Computed properties of Y5CN4 (I4/m)

Y5CN4 was modelled from Sc5CN4 (I4/m) by replacing Sc by Y.

How was it computed?
VASP relaxed the cell in PBEsol, with PBE PAW potentials (C, N, Y_sv), a 520 eV cutoff, Gaussian smearing of 0.1 eV. A copy was also relaxed with the machine-learned potential PET-OMAD-S.

Computing times, on virtual CPUs of a shared Intel Xeon server
Method | k-points | One run
PBEsol (VASP) | 8×8×8 | 4.3 min on 2 CPUs
PET-OMAD-S | n/a | under 1 s on 1 CPU
One run is the wall time to compute the 10-atom cell from scratch, at fixed geometry with those k-points, plus any analysis of its bands, orbitals and charges, which differs between methods.

The formation energy's elemental references include diamond-cubic C. The density of states is a broadened average over interpolated bands, and can be 20% or more from the value at the Fermi level itself.

Where are the atoms?
The crystal is tetragonal (I4/m). Its primitive cell in extended XYZ format, in Å:
10
Lattice="-3.8801 3.8801 2.4243 3.8801 -3.8801 2.4243 3.8801 3.8801 -2.4243" pbc="T T T"
C 0 0 2.424
N 5.426 0.767 0
N -1.546 3.113 2.424
N 0.767 2.334 0
N 3.113 1.546 2.424
Y 0 0 0
Y 3.071 1.511 0
Y 0.809 2.369 2.424
Y 1.511 4.689 0
Y 2.369 -0.809 2.424

What does the calculation predict?
Method | Formation energy (eV/atom) | Volume per atom (Å³) | Bulk modulus (GPa) | Density of states at E_F (states/eV per atom)
PBEsol | −1.489 | 14.60 | n/a | 0.35
PET-OMAD-S | −1.490 | 14.60 | 152 | n/a

It has no band gap in PBEsol, and the states at the Fermi level are mainly C p, N p and Y d.

What is known of its stability?
At 0 K, PET-OMAD-S finds no imaginary vibration in a supercell of 80 atoms.